Relaxed structures: TiNbO4

One point defect at a time was put into TiNbO4: Ti vacancy; Ti-on-Nb antisite. The perfect cell has 24 atoms. Its lattice was held, and the atoms relaxed.

A neutral Ti vacancy in TiNbO4 (Pmma), 24-atom cell, relaxed in r2SCAN (VASP):
{"group": "Fmm2", "cell": {"a": 7.783, "b": 12.295, "c": 18.209}, "sites": [["Nb", "8b", 0.25, 0.25, 0.2984], ["Nb", "8c", 0, 0.2459, 0.4489], ["O", "4a", 0, 0, 0.1941], ["O", "4a", 0, 0, 0.6744], ["O", "8b", 0.25, 0.25, 0.4123], ["O", "8c", 0, 0.127, 0.5116], ["O", "8c", 0, 0.1384, 0.9998], ["O", "8c", 0, 0.2462, 0.3287], ["O", "8d", 0.242, 0, 0.5865], ["O", "16e", 0.2418, 0.1324, 0.7404], ["Ti", "4a", 0, 0, 0.5693], ["Ti", "8d", 0.2352, 0, 0.1826]]}

A neutral Ti vacancy in TiNbO4 (Pmma), 24-atom cell, relaxed in PBEsol (VASP):
{"group": "Fmm2", "cell": {"a": 7.768, "b": 12.263, "c": 18.094}, "sites": [["Nb", "8b", 0.25, 0.25, 0.2985], ["Nb", "8c", 0, 0.2459, 0.4488], ["O", "4a", 0, 0, 0.1939], ["O", "4a", 0, 0, 0.6752], ["O", "8b", 0.25, 0.25, 0.4127], ["O", "8c", 0, 0.1274, 0.5121], ["O", "8c", 0, 0.1378, 0.0001], ["O", "8c", 0, 0.2469, 0.3286], ["O", "8d", 0.2418, 0, 0.586], ["O", "16e", 0.2427, 0.1325, 0.7399], ["Ti", "4a", 0, 0, 0.5695], ["Ti", "8d", 0.2354, 0, 0.1825]]}

A neutral Ti-on-Nb antisite in TiNbO4 (Pmma), 24-atom cell, relaxed in r2SCAN (VASP):
{"group": "Fmm2", "cell": {"a": 7.783, "b": 12.295, "c": 18.209}, "sites": [["Nb", "4a", 0, 0, 0.1983], ["Nb", "8d", 0.2471, 0, 0.5541], ["O", "4a", 0, 0, 0.0841], ["O", "4a", 0, 0, 0.5847], ["O", "8b", 0.25, 0.25, 0.332], ["O", "8c", 0, 0.1224, 0.753], ["O", "8c", 0, 0.1242, 0.2548], ["O", "8c", 0, 0.2466, 0.9171], ["O", "8d", 0.2498, 0, 0.1669], ["O", "16e", 0.2473, 0.1236, 0.4959], ["Ti", "4a", 0, 0, 0.6975], ["Ti", "8b", 0.25, 0.25, 0.4378], ["Ti", "8c", 0, 0.2455, 0.8103]]}

A neutral Ti-on-Nb antisite in TiNbO4 (Pmma), 24-atom cell, relaxed in PBEsol (VASP):
{"group": "Fmm2", "cell": {"a": 7.768, "b": 12.263, "c": 18.094}, "sites": [["Nb", "4a", 0, 0, 0.1981], ["Nb", "8d", 0.2471, 0, 0.5542], ["O", "4a", 0, 0, 0.0838], ["O", "4a", 0, 0, 0.5843], ["O", "8b", 0.25, 0.25, 0.3314], ["O", "8c", 0, 0.122, 0.7534], ["O", "8c", 0, 0.1243, 0.255], ["O", "8c", 0, 0.2465, 0.9176], ["O", "8d", 0.2499, 0, 0.1671], ["O", "16e", 0.2473, 0.1237, 0.4957], ["Ti", "4a", 0, 0, 0.6975], ["Ti", "8b", 0.25, 0.25, 0.4375], ["Ti", "8c", 0, 0.2455, 0.8105]]}
